Relaxed structures from a DFT study of Ta on Ga's site in ZnInGaO4 (R3m); ordered model

They can include metastable forms, forms that only their symmetry keeps from distorting, and reference structures, such as a clean host or a free molecule. Many lattices were held, and may come from another functional.

A supercell with the defect (8 Ga, 9 In, 36 O, 1 Ta and 9 Zn atoms, charge +2), relaxed in r2SCAN:
63
Lattice="-4.9757 -8.6182 0 -9.9514 0 0 3.3171 -3.8303 -8.603" pbc="T T T"
Zn -9.948 -9.567 -8.599
Zn -6.622 -9.569 -8.598
Zn -3.307 -3.831 -8.598
Zn 3.31 -3.834 -8.594
O -8.29 -10.531 -8.05
O -3.311 -7.657 -8.068
O -4.955 -10.529 -8.01
O -1.677 -10.519 -8.02
O -6.62 -7.645 -8.01
O -0.016 -7.644 -8.021
O -4.973 -4.811 -8.02
O -1.652 -4.811 -8.021
O 1.653 -4.792 -8.039
Ga -11.563 -10.569 -6.069
Ga -5.024 -10.572 -6.057
Ga -8.289 -10.533 -6.078
O -9.943 -9.58 -6.092
O -6.64 -9.582 -6.095
O -3.319 -9.556 -6.076
Ga -9.9 -7.682 -6.065
Ga -6.69 -7.686 -6.057
Ta -3.316 -7.662 -6.083
O -8.295 -6.703 -6.073
O -4.957 -6.717 -6.076
O -1.676 -6.715 -6.08
Ga -8.297 -4.792 -6.079
Ga -4.981 -4.732 -6.069
Ga -1.649 -4.735 -6.065
O -6.64 -3.835 -6.088
O -3.314 -3.824 -6.092
O 0.001 -3.836 -6.073
O -6.602 -7.655 -4.127
O -3.312 -7.659 -4.107
O -9.991 -7.645 -4.13
O -8.296 -4.792 -4.134
O -4.969 -4.826 -4.141
O -1.663 -4.832 -4.13
O -6.663 -1.892 -4.141
O -3.312 -1.914 -4.129
O 0.023 -1.893 -4.127
In -9.949 -9.57 -3.072
In -8.298 -6.703 -3.069
In -9.952 -3.837 -3.069
In -6.636 -3.833 -3.093
In -3.309 -3.834 -3.072
In -13.267 -9.599 -2.972
In -6.634 -9.578 -3.039
In -4.993 -6.693 -2.972
In -11.582 -6.689 -2.936
O -11.607 -8.628 -1.97
O -8.296 -8.607 -1.995
O -4.967 -8.615 -1.966
O -9.921 -5.729 -1.963
O -6.65 -5.729 -2.002
O -3.323 -5.74 -1.971
O -8.285 -2.897 -2.001
O -4.983 -2.879 -2.036
O -1.649 -2.884 -1.995
Zn -6.643 -5.813 -0.08
Zn -8.357 -2.845 -0.08
Zn -4.905 -2.832 -0.111
Zn -8.289 -8.617 -0.025
Zn -1.655 -2.87 -0.026

A supercell with the defect (24 Ga, 25 In, 100 O, 1 Ta and 25 Zn atoms, charge +2), relaxed in r2SCAN:
175
Lattice="-8.2929 -4.7879 8.603 0 9.5758 8.603 -8.2929 4.7879 -8.603" pbc="T T T"
Ga -9.947 3.833 -6.086
Ga -6.638 3.833 -6.086
O -8.293 4.788 -6.082
Ga -8.293 6.699 -6.086
O -9.955 3.828 -4.129
O -6.63 3.828 -4.129
O -8.293 6.708 -4.129
In -9.958 1.914 -3.069
In -6.628 1.914 -3.069
In -11.614 4.783 -3.069
In -8.293 4.788 -3.094
In -4.971 4.783 -3.069
In -9.949 7.667 -3.069
In -6.637 7.667 -3.069
In -13.271 1.914 -3.04
In -3.314 1.914 -3.04
In -8.293 10.537 -3.04
O -11.6 2.878 -1.978
O -8.293 2.877 -2.013
O -4.985 2.878 -1.978
O -9.948 5.744 -2.013
O -6.637 5.744 -2.013
O -8.293 8.607 -1.978
Zn -8.293 2.789 -0.095
Zn -10.024 5.788 -0.095
Zn -6.561 5.788 -0.095
Zn -11.613 2.871 -0.016
Zn -4.972 2.871 -0.016
Zn -8.293 8.622 -0.016
O -8.293 4.788 0.539
O -13.262 1.919 0.557
O -9.933 1.929 0.592
O -6.653 1.929 0.592
O -3.324 1.919 0.557
O -11.589 4.797 0.592
O -4.997 4.797 0.592
O -9.949 7.638 0.592
O -6.637 7.638 0.592
O -8.293 10.526 0.557
Ga -11.623 -0.967 2.528
Ga -8.293 -0.968 2.533
Ga -4.962 -0.967 2.528
O -13.272 -0.003 2.516
O -9.959 -0.019 2.521
O -6.626 -0.019 2.521
O -3.313 -0.002 2.516
Ga -13.29 1.903 2.524
Ga -10.011 1.861 2.546
Ga -6.574 1.861 2.546
Ga -3.296 1.903 2.524
O -14.931 2.871 2.516
O -11.624 2.865 2.523
O -8.293 2.892 2.533
O -4.961 2.865 2.523
O -1.654 2.871 2.516
Ga -14.942 4.781 2.528
Ga -11.687 4.764 2.546
Ta -8.293 4.788 2.525
Ga -4.899 4.764 2.546
Ga -1.643 4.781 2.528
O -13.289 5.748 2.521
O -9.935 5.736 2.533
O -6.65 5.736 2.533
O -3.296 5.748 2.521
Ga -13.278 7.666 2.533
Ga -9.968 7.74 2.546
Ga -6.617 7.74 2.546
Ga -3.308 7.666 2.533
O -11.622 8.635 2.521
O -8.293 8.635 2.523
O -4.963 8.635 2.521
Ga -4.974 10.55 2.528
Ga -11.611 10.55 2.528
Ga -8.293 10.558 2.524
O -9.951 11.496 2.516
O -6.634 11.496 2.516
O -11.609 -0.962 4.482
O -8.293 -0.956 4.481
O -4.976 -0.962 4.482
O -13.263 1.919 4.479
O -9.923 1.933 4.48
O -6.662 1.933 4.48
O -3.323 1.919 4.479
O -14.93 4.79 4.482
O -11.581 4.804 4.48
O -8.293 4.788 4.502
O -5.005 4.804 4.48
O -1.655 4.79 4.482
O -9.95 7.628 4.48
O -6.635 7.628 4.48
O -13.267 7.66 4.481
O -3.318 7.66 4.481
O -11.614 10.535 4.482
O -8.293 10.527 4.479
O -4.972 10.535 4.482
In -8.293 -2.878 5.554
In -9.953 -0.014 5.559
In -6.633 -0.014 5.559
In -11.614 2.87 5.558
In -4.971 2.87 5.558
In -13.281 5.751 5.559
In -3.304 5.751 5.559
In -14.931 8.621 5.554
In -11.621 8.627 5.559
In -8.293 8.623 5.558
In -4.964 8.627 5.559
In -1.654 8.621 5.554
In -8.293 2.838 5.658
In -9.982 5.763 5.658
In -6.604 5.763 5.658
O -9.951 -1.92 6.618
O -6.634 -1.92 6.618
O -8.293 0.929 6.637
O -11.609 0.958 6.616
O -4.976 0.958 6.616
O -13.268 3.831 6.616
O -9.953 3.83 6.632
O -6.633 3.83 6.632
O -3.318 3.831 6.616
O -14.931 6.706 6.618
O -11.635 6.718 6.637
O -8.293 6.705 6.632
O -4.951 6.718 6.638
O -1.654 6.706 6.618
O -13.272 9.578 6.618
O -9.951 9.575 6.616
O -6.634 9.575 6.616
O -3.313 9.578 6.618
Zn -9.949 -1.922 8.587
Zn -6.637 -1.922 8.587
Zn -8.293 0.941 8.616
Zn -11.598 0.957 8.588
Zn -4.987 0.957 8.588
Zn -13.264 3.841 8.588
Zn -9.958 3.827 8.625
Zn -6.628 3.827 8.625
Zn -3.322 3.841 8.588
Zn -14.932 6.709 8.587
Zn -11.624 6.712 8.616
Zn -8.293 6.71 8.625
Zn -4.961 6.712 8.616
Zn -1.653 6.709 8.587
Zn -13.276 9.578 8.587
Zn -9.958 9.567 8.588
Zn -6.628 9.567 8.588
Zn -3.309 9.578 8.587
O -8.293 -2.876 9.156
O -9.96 -0.009 9.161
O -6.625 -0.009 9.16
O -11.624 2.865 9.164
O -8.293 2.865 9.151
O -4.961 2.865 9.164
O -13.281 5.743 9.161
O -9.958 5.75 9.151
O -6.627 5.75 9.151
O -3.304 5.743 9.16
O -14.93 8.62 9.156
O -11.613 8.631 9.16
O -8.293 8.635 9.164
O -4.972 8.631 9.16
O -1.655 8.62 9.156
O -8.293 0.957 11.103
Ga -8.293 2.872 11.132
O -9.949 3.832 11.099
O -6.636 3.832 11.099
Ga -9.952 5.746 11.132
Ga -6.633 5.746 11.132
O -11.611 6.704 11.103
O -8.293 6.701 11.099
O -4.975 6.704 11.103
O -8.293 2.871 13.079
O -9.953 5.747 13.079
O -6.632 5.747 13.079
O -8.293 4.788 15.216
Zn -8.293 4.788 17.185

A supercell with the defect (8 Ga, 9 In, 36 O, 1 Ta and 9 Zn atoms, charge +2), relaxed in HSE06:
63
Lattice="-4.9688 -8.6062 0 -9.9376 0 0 3.3125 -3.825 -8.6122" pbc="T T T"
Zn 3.305 -3.828 -8.607
O -3.308 -7.646 -8.06
O -8.28 -10.516 -8.048
O -4.95 -10.513 -8.006
O -1.675 -10.504 -8.016
O -6.612 -7.635 -8.006
O -0.017 -7.634 -8.018
O -4.967 -4.803 -8.016
O -1.652 -4.802 -8.018
O 1.651 -4.784 -8.036
Ga -11.545 -10.555 -6.068
Ga -5.022 -10.557 -6.058
Ga -8.28 -10.518 -6.077
O -9.929 -9.566 -6.087
O -6.635 -9.569 -6.088
O -3.315 -9.536 -6.075
Ga -9.884 -7.673 -6.066
Ga -6.685 -7.677 -6.058
Ta -3.311 -7.65 -6.082
O -8.284 -6.693 -6.071
O -4.947 -6.71 -6.076
O -1.678 -6.707 -6.079
Ga -8.286 -4.784 -6.078
Ga -4.975 -4.721 -6.068
Ga -1.648 -4.723 -6.066
O -6.63 -3.828 -6.083
O -3.311 -3.816 -6.087
O -0.001 -3.829 -6.071
O -9.974 -7.634 -4.131
O -6.595 -7.643 -4.128
O -3.308 -7.648 -4.114
O -8.285 -4.783 -4.132
O -4.963 -4.816 -4.141
O -1.661 -4.822 -4.131
O -6.652 -1.89 -4.141
O -3.308 -1.91 -4.126
O 0.022 -1.891 -4.128
In -9.935 -9.556 -3.076
In -8.286 -6.692 -3.074
In -9.938 -3.83 -3.074
In -6.627 -3.826 -3.096
In -3.305 -3.827 -3.076
In -13.249 -9.585 -2.981
In -6.626 -9.563 -3.045
In -4.988 -6.682 -2.981
In -11.565 -6.677 -2.947
O -11.593 -8.613 -1.985
O -8.284 -8.593 -2.005
O -4.959 -8.601 -1.98
O -9.909 -5.721 -1.975
O -6.639 -5.721 -2.01
O -3.317 -5.733 -1.986
O -8.274 -2.889 -2.01
O -4.976 -2.873 -2.043
O -1.646 -2.877 -2.005
Zn -6.634 -5.804 -0.08
Zn -8.345 -2.841 -0.08
Zn -4.902 -2.829 -0.109
Zn -8.278 -8.604 -0.026
Zn -9.928 -5.731 0.001
Zn -3.31 -5.729 0
Zn -1.654 -2.865 -0.026
Zn -6.618 0 0

A supercell with the defect (8 Ga, 9 In, 36 O, 1 Ta and 9 Zn atoms, charge +2), relaxed in PBEsol:
63
Lattice="-4.9748 -8.6167 0 -9.9497 0 0 3.3166 -3.8296 -8.5971" pbc="T T T"
Zn -6.621 -9.566 -8.59
Zn 0.002 -9.564 -8.59
Zn -6.641 -3.833 -8.585
Zn -3.308 -3.83 -8.589
O -3.311 -7.655 -8.065
O -8.289 -10.528 -8.046
O -4.954 -10.525 -8.004
O -1.679 -10.516 -8.013
O -6.618 -7.642 -8.004
O -0.018 -7.64 -8.015
O -4.973 -4.811 -8.013
O -1.653 -4.81 -8.015
O 1.651 -4.79 -8.033
Ga -11.56 -10.566 -6.062
Ga -5.025 -10.569 -6.05
Ga -8.289 -10.53 -6.072
O -9.941 -9.578 -6.087
O -6.642 -9.58 -6.09
O -3.319 -9.553 -6.067
Ga -9.898 -7.681 -6.059
Ga -6.69 -7.686 -6.05
Ta -3.316 -7.66 -6.076
O -8.294 -6.702 -6.068
O -4.957 -6.716 -6.067
O -1.677 -6.713 -6.071
Ga -8.296 -4.79 -6.072
Ga -4.98 -4.729 -6.062
Ga -1.65 -4.732 -6.058
O -6.638 -3.834 -6.082
O -3.314 -3.821 -6.087
O 0 -3.834 -6.068
O -6.602 -7.653 -4.119
O -3.311 -7.657 -4.099
O -9.99 -7.642 -4.122
O -8.296 -4.79 -4.127
O -4.968 -4.825 -4.134
O -1.663 -4.831 -4.122
O -6.662 -1.89 -4.134
O -3.311 -1.912 -4.12
O 0.022 -1.891 -4.119
In -9.948 -9.567 -3.066
In -8.297 -6.701 -3.064
In -9.952 -3.835 -3.064
In -6.635 -3.831 -3.089
In -3.309 -3.831 -3.066
In -13.266 -9.594 -2.968
In -6.634 -9.575 -3.032
In -4.992 -6.691 -2.968
In -11.581 -6.687 -2.93
O -11.604 -8.626 -1.966
O -8.295 -8.604 -1.989
O -4.967 -8.612 -1.961
O -9.919 -5.727 -1.958
O -6.649 -5.726 -1.999
O -3.323 -5.736 -1.966
O -8.283 -2.896 -1.999
O -4.983 -2.877 -2.032
O -1.649 -2.882 -1.99
Zn -6.642 -5.807 -0.078
Zn -8.351 -2.846 -0.078
Zn -4.91 -2.833 -0.108
Zn -8.288 -8.614 -0.022
Zn -1.656 -2.869 -0.022
